Relaxed structures: Mg6SnZnO8

The amount of Al in Mg6SnZnO8 was varied, by putting it in place of one Mg atom (site 1 of 3) in cells of 32 and 16 atoms. In each cell the atoms and the lattice relaxed.

Mg6SnZnO8 (C2/m), relaxed in rSCAN (GPAW):
{"group": "C2/m", "cell": {"a": 10.662, "b": 6.164, "c": 5.343, "beta": 109.28}, "sites": [["Mg", "4e", 0.25, 0.25, 0], ["Mg", "4h", 0, 0.2443, 0.5], ["Mg", "4i", 0.2493, 0, 0.5031], ["O", "4i", 0.1269, 0, 0.7557], ["O", "4i", 0.1314, 0.5, 0.726], ["O", "8j", 0.1336, 0.2327, 0.2697], ["Sn", "2b", 0, 0.5, 0], ["Zn", "2a", 0, 0, 0]]}

Mg6SnZnO8 (C2/m), relaxed in PBE+D3 (SIESTA):
{"group": "C2/m", "cell": {"a": 10.749, "b": 6.215, "c": 5.384, "beta": 109.3}, "sites": [["Mg", "4e", 0.25, 0.25, 0], ["Mg", "4h", 0, 0.2442, 0.5], ["Mg", "4i", 0.2496, 0, 0.5047], ["O", "4i", 0.1269, 0, 0.7549], ["O", "4i", 0.1314, 0.5, 0.7262], ["O", "8j", 0.1338, 0.2329, 0.2697], ["Sn", "2b", 0, 0.5, 0], ["Zn", "2a", 0, 0, 0]]}

Al substituting for Mg (site 1 of 3) in Mg6SnZnO8 (C2/m), 8.33% Al, spin-polarized, relaxed in PBE (VASP):
32
Lattice="0 -6.1735 0 -3.6383 3.0867 -5.1588 7.2398 3.0867 -5.1291" pbc="T T T"
Zn 3.703 0 -10.133
O 1.74 3.087 -8.939
O 4.586 1.381 -8.696
O 4.586 4.792 -8.696
Mg 2.697 -1.491 -7.72
Al 5.395 0 -7.705
Mg 2.697 1.491 -7.72
Mg 5.414 3.087 -7.66
O 0.876 -1.447 -6.57
O 6.086 -1.395 -6.59
O 0.876 1.447 -6.57
O 6.086 1.395 -6.59
O -1.679 3.087 -6.491
O 3.647 3.087 -6.453
O 3.611 0 -6.423
Mg -0.908 -1.551 -5.173
Zn 1.832 0 -5.172
Mg -0.908 1.551 -5.173
Sn 1.8 3.087 -5.153
Mg 4.521 -1.535 -5.134
Mg 4.521 1.535 -5.134
O 5.375 -3.087 -3.858
O -0.037 0 -3.863
O 2.819 -1.44 -3.81
O 2.819 1.44 -3.81
O -0.283 -3.087 -3.673
Mg 3.66 -3.087 -2.609
Mg 0.933 -1.508 -2.586
Mg 3.648 0 -2.587
Mg 0.933 1.508 -2.586
O 1.944 -3.087 -1.499
Sn -0.007 -3.087 -0.057

Al substituting for Mg (site 1 of 3) in Mg6SnZnO8 (C2/m), 8.33% Al, spin-polarized, relaxed in PBE+D3 (SIESTA):
32
Lattice="0 -6.1606 0 -3.6444 3.0803 -5.1673 7.1572 3.0803 -5.0707" pbc="T T T"
O 1.645 3.08 -8.886
O 4.534 1.375 -8.674
O 4.534 4.786 -8.674
Mg 2.633 -1.495 -7.684
Mg 2.633 1.495 -7.684
Mg -0.057 3.08 -7.703
Al 5.314 0 -7.64
Mg 5.342 3.08 -7.63
O 6.037 -1.414 -6.57
O 6.037 1.414 -6.57
O 0.81 -1.436 -6.532
O 0.81 1.436 -6.532
O -1.768 3.08 -6.457
O 3.575 0 -6.397
O 3.612 3.08 -6.444
Mg -0.945 -1.539 -5.155
Mg -0.945 1.539 -5.155
Sn 1.746 -3.08 -5.117
Mg 4.465 -1.534 -5.098
Zn 1.768 0 -5.131
Mg 4.465 1.534 -5.098
Zn -3.536 -3.08 -5.02
O -0.05 0 -3.863
O 5.326 -3.08 -3.822
O 2.753 -1.433 -3.768
O 2.753 1.433 -3.768
O -0.264 -3.08 -3.682
Mg 3.609 -3.08 -2.584
Mg 0.881 -1.504 -2.559
Mg 0.881 1.504 -2.559
O 1.911 -3.08 -1.457
Sn 0.008 -3.08 -0.036

Al substituting for Mg (site 1 of 3) in Mg6SnZnO8 (C2/m), 16.7% Al, relaxed in PBE (VASP):
16
Lattice="-1.7068 0 5.1551 5.4509 -3.0694 0.1185 5.4509 3.0694 0.1185" pbc="T T T"
Zn 0.13 0 0.186
O 3.461 0 1.489
O 9.064 0 1.514
O 6.555 -1.694 1.674
O 6.555 1.694 1.674
Al 1.864 0 2.622
Mg 4.601 -1.578 2.689
Mg 4.601 1.578 2.689
Mg 7.341 0 2.759
O 2.615 -1.396 3.71
O 2.615 1.396 3.71
O 0.194 0 3.817
O 5.609 0 3.9
Mg 1.021 -1.534 5.212
Sn 3.703 0 5.198
Mg 1.021 1.534 5.212

Al substituting for Mg (site 1 of 3) in Mg6SnZnO8 (C2/m), 16.7% Al, relaxed in rSCAN (GPAW):
16
Lattice="-1.6558 0 5.1252 5.387 -3.0229 0.1507 5.387 3.0229 0.1507" pbc="T T T"
Mg 8.079 -1.507 0.226
Zn 0.166 0 0.232
Mg 8.079 1.507 0.226
O 3.434 0 1.489
O 8.974 0 1.556
O 6.488 -1.676 1.728
O 6.488 1.676 1.728
Al 1.858 0 2.627
Mg 4.564 -1.549 2.697
Mg 4.564 1.549 2.697
Mg 7.267 0 2.782
O 2.607 -1.367 3.699
O 2.607 1.367 3.699
O 0.192 0 3.827
O 5.559 0 3.909
Sn 3.675 0 5.165

Al substituting for Mg (site 1 of 3) in Mg6SnZnO8 (C2/m), 16.7% Al, relaxed in PBE+D3 (SIESTA):
16
Lattice="-1.7046 0 5.1339 5.4355 -3.0586 0.1153 5.4355 3.0586 0.1153" pbc="T T T"
Zn 0.117 0 0.166
O 3.454 0 1.491
O 9.051 0 1.49
O 6.531 -1.687 1.651
O 6.531 1.687 1.651
Al 1.855 0 2.619
Mg 4.578 -1.57 2.682
Mg 7.323 0 2.737
Mg 4.578 1.57 2.682
O 2.607 -1.409 3.694
O 2.607 1.409 3.694
O 0.188 0 3.806
O 5.598 0 3.883
Sn 3.702 0 5.208
Mg 6.453 -1.527 5.298
Mg 6.453 1.527 5.298
